Computed properties of Sn3Zr2SSe9 (P3m1)

This crystal was modelled from Hf3Zr2SSe9 (P3m1; itself made from HfSe2 by substitution) by replacing Hf by Sn.

Method
The geometry is from r2SCAN+D3(BJ) (VASP, 450 eV cutoff) under symmetry constraints. Single-point runs followed with the hybrid HSE06+D3(BJ) (VASP). Values from rev-vdW-DF2 (VASP) follow a separate relaxation.

Computing times, on virtual CPUs of a shared AMD EPYC server
Method | k-points | One run
r2SCAN+D3(BJ) (VASP) | 9×9×1 | not given
r2SCAN+D3(BJ) (GPAW) | 9×9×1 | 17 min on 8 CPUs
rev-vdW-DF2 (VASP) | 9×9×1 | not given
r2SCAN+rVV10 (VASP) | 9×9×1 | not given
r2SCANh (VASP) | 5×5×1 | not given
HSE06+D3(BJ) (VASP) | 5×5×1 | not given
One run is the wall time to compute the 15-atom cell from scratch, at fixed geometry with those k-points, plus any analysis of its bands, orbitals and charges, which differs between methods.

The formation energy's elemental references include the S8 molecule.

Structure
The crystal is trigonal (P3m1). Its primitive cell in extended XYZ format, in Å:
15
Lattice="3.7931 0 0 -1.8965 3.2849 0 0 0 30.8331" pbc="T T T"
S 0 2.19 1.539
Se 1.897 1.095 4.502
Se 1.897 1.095 10.687
Se 0 2.19 7.631
Se 1.897 1.095 16.942
Se 0 2.19 13.856
Se 1.897 1.095 23.174
Se 0 2.19 20.111
Se 1.897 1.095 29.371
Se 0 2.19 26.303
Zr 0 0 6.065
Zr 0 0 24.738
Sn 0 0 0.115
Sn 0 0 12.271
Sn 0 0 18.527

Properties
Property | Method and value
Band gap (eV) | r2SCAN+D3(BJ) gives 0.58, HSE06+D3(BJ) gives 0.93, rev-vdW-DF2 gives 0.21
Formation energy (eV/atom) | r2SCAN+D3(BJ) gives −0.906, rev-vdW-DF2 gives −0.764
Volume per atom (Å³) | r2SCAN+D3(BJ) gives 25.61, rev-vdW-DF2 gives 25.53
Harmonic-mean electron mass (m_e) | r2SCAN+D3(BJ) gives 0.467
Harmonic-mean hole mass (m_e) | r2SCAN+D3(BJ) gives 0.31

In r2SCAN+D3(BJ) the gap is indirect; the valence edge is mainly Se p; the conduction edge is mainly Zr d and Sn s.

Stability
At 0 K, the machine-learned potential PET-OMat-S+D3(BJ) finds no imaginary vibration in a supercell of 60 atoms.